Relaxed structures: Bi2Sb2SeTe2S3

In a sheet of Bi2Sb2SeTe2S3, every Sb atom was replaced by P, Ga or As. Each began in the structure of Bi2Sb2SeTe2S3, and the atoms and the in-plane lattice relaxed within its symmetry.

A sheet of Bi2P2SeTe2S3, unstable to distortion according to a learned potential, relaxed in PBE:
10
Lattice="3.9077 0 0 0 7.4759 0 0 0 20.1184" pbc="T T F"
Te 0 2.424 6.264
S 1.954 5.981 6.867
Bi 1.954 1.05 8.187
Bi 0 4.665 8.185
S 1.954 3.179 9.957
Se 0 0.012 10.272
P 0 2.016 11.353
P 1.954 6.751 12.674
S 1.954 1.409 12.868
Te 0 6.154 14.286

A sheet of Bi2Ga2SeTe2S3, unstable to distortion according to a learned potential, relaxed in PBE:
10
Lattice="3.8774 0 0 0 7.1234 0 0 0 20.3206" pbc="T T F"
Te 0 2.223 6.447
S 1.939 5.737 6.995
Bi 1.939 1.036 8.37
Bi 0 4.596 8.469
S 1.939 3.215 10.336
Se 0 6.878 10.423
Ga 0 2.641 12.02
Ga 1.939 6.43 12.229
S 1.939 1.471 13.147
Te 0 4.952 13.497

A sheet of Bi2As2SeTe2S3, unstable to distortion according to a learned potential, relaxed in PBE:
10
Lattice="4.0018 0 0 0 6.9695 0 0 0 20.2756" pbc="T T F"
Te 0 2.355 6.405
S 2.001 5.756 6.972
Bi 2.001 1.158 8.369
Bi 0 4.594 8.399
Se 0 0.062 10.322
S 2.001 3.351 10.343
As 0 2.227 11.825
As 2.001 5.964 12.201
S 2.001 1.145 13.184
Te 0 4.75 13.686

A sheet of Bi2As2SeTe2S3, held on the lattice of Bi2Sb2SeTe2S3, relaxed in PBE:
10
Lattice="4.1343 0 0 0 7.1314 0 0 0 20.0429" pbc="T T F"
Te 0 2.416 6.362
S 2.067 5.836 6.955
Bi 2.067 1.166 8.274
Bi 0 4.652 8.308
Se 0 0.118 10.197
S 2.067 3.348 10.17
As 0 2.183 11.624
As 2.067 6.146 12.143
S 2.067 1.186 13.004
Te 0 5.041 13.596
